Orthorhombic Hf3Ni2Ge3 from first principles

The starting structure is a calculated one from the Open Quantum Materials Database.

How was it computed?
Structure relaxed by r2SCAN in our DFT code. Relaxed separately: PBEsol (our DFT code) and the machine-learned potential SevenNet-0.

Computing times, on virtual CPUs of a shared AMD EPYC server
Method | k-points | One run
r2SCAN (our DFT code) | 9×9×2 | 2 min on 8 CPUs
r2SCAN (VASP) | 9×9×2 | not given
PBEsol (our DFT code) | 9×9×2 | 81 s on 6 CPUs
TM (VASP) | 9×9×2 | not given
r2SCAN (our DFT code, second run) | 9×9×2 | 86 s on 6 CPUs
HSEsol (our DFT code) | 9×9×2 | 3.5 min on 16 CPUs
HSE06 (our DFT code) | 9×9×2 | 3.5 min on 16 CPUs
SevenNet-0 | n/a | under 1 s on 1 CPU
One run is the wall time to compute the 16-atom cell from scratch, at fixed geometry with those k-points, plus any analysis of its bands, orbitals and charges, which differs between methods.

The properties listed below are for a state with no moment on Ni. The density of states is a broadened average over interpolated bands, and can be 20% or more from the value at the Fermi level itself. The k-mesh alone can make changes of about 3% in the density of states, so its trend here is hardly resolved.

Where are the atoms?
The crystal is orthorhombic (Cmcm). Its primitive cell in fractional coordinates:
a, b, c = 5.321, 5.321, 13.17 Å; α, β, γ = 90°, 90°, 137.05°
Ni 0.719 0.281 0.5953
Ni 0.281 0.719 0.4047
Ni 0.281 0.719 0.0953
Ni 0.719 0.281 0.9047
Ge 0.1532 0.8468 0.25
Ge 0.8468 0.1532 0.75
Ge 0.8827 0.1173 0.0409
Ge 0.1173 0.8827 0.9591
Ge 0.1173 0.8827 0.5409
Ge 0.8827 0.1173 0.4591
Hf 0.8636 0.1364 0.25
Hf 0.1364 0.8636 0.75
Hf 0.5727 0.4273 0.1172
Hf 0.4273 0.5727 0.8828
Hf 0.4273 0.5727 0.6172
Hf 0.5727 0.4273 0.3828

What does the calculation predict?
Property | Method and value
Formation energy (eV/atom) | r2SCAN gives −0.739, PBEsol gives −0.778, SevenNet-0 gives −0.737
Bulk modulus (GPa) | PBEsol gives 168, SevenNet-0 gives 151
Density of states within 0.4 eV of E_F (states/eV per atom) | r2SCAN gives 0.50, PBEsol gives 0.54
Shear modulus (GPa) | PBEsol gives 86, SevenNet-0 gives 34

The hybrid HSEsol in our DFT code disagrees on the density of states within 0.4 eV of E_F, giving 0.36 states/eV per atom.

What is known of its stability?
At 0 K, PBEsol finds no imaginary vibration at the zone centre.